Crystal record: PbCd4Se5 (R3m)

PbCd4Se5 was built from PbCd4S5 (R3m; itself made from CdS by substitution) by replacing S by Se.

The geometry is from r2SCAN (VASP, 450 eV cutoff) under symmetry constraints. Single-point runs followed with the hybrid HSE06 (VASP). Values from PBEsol (VASP) follow a separate relaxation.

Computing times, on virtual CPUs of a shared Intel Xeon server
Method | k-points | One run
r2SCAN (VASP) | 7×7×7 | 5.9 min on 4 CPUs
PBEsol (VASP) | 7×7×7 | 3.1 min on 2 CPUs
TPSS (VASP) | 7×7×7 | 15 min on 2 CPUs
TASK (VASP) | 7×7×7 | 6.6 min on 2 CPUs
HSE06 (VASP) | 4×4×4 | 20 min on 16 CPUs
One run is the wall time to compute the 10-atom cell from scratch, at fixed geometry with those k-points, plus any analysis of its bands, orbitals and charges, which differs between methods. Semilocal runs correct the energies, forces and stresses of HSE06 (VASP) for a coarse k-mesh, and a single run's time leaves them out.

A machine-learned potential finds that this structure, once disturbed, distorts and gains at least 31 meV per atom. Spin-orbit coupling is left out of the properties listed below, though the crystal holds Pb. The HSE06 k-mesh is coarse, which can put its gap about 0.05 eV off.

The crystal is trigonal (R3m). Its primitive cell in JSON:
{"lattice_angstrom": [[-4.3627, 0.0, 0.0], [2.1814, -3.7782, 0.0], [2.1814, 1.2594, 18.6771]], "species": ["Se", "Se", "Se", "Se", "Se", "Cd", "Cd", "Cd", "Cd", "Pb"], "fractional": [[0.0845, 0.0423, 0.1268], [0.9134, 0.4567, 0.37], [0.7074, 0.8537, 0.5612], [0.4998, 0.2499, 0.7497], [0.2923, 0.6462, 0.9385], [0.9885, 0.9943, 0.9828], [0.6118, 0.8059, 0.4177], [0.4039, 0.202, 0.6059], [0.1964, 0.5982, 0.7946], [0.8019, 0.401, 0.2029]]}

At 0 K, the machine-learned potential PET-OMat-S finds a vibration that is very soft or unstable.

Property | r2SCAN | HSE06 | PBEsol
Band gap (eV) | 1.24 | 1.64 | 0.79
Formation energy (eV/atom) | −0.677 | n/a | −0.489
Volume per atom (Å³) | 30.79 | n/a | 30.06
Harmonic-mean electron mass (m_e) | 0.204 | n/a | 0.162

In r2SCAN the gap is indirect; the valence edge is mainly Se p. TASK in the program VASP disagrees on the band gap, giving 2.15 eV.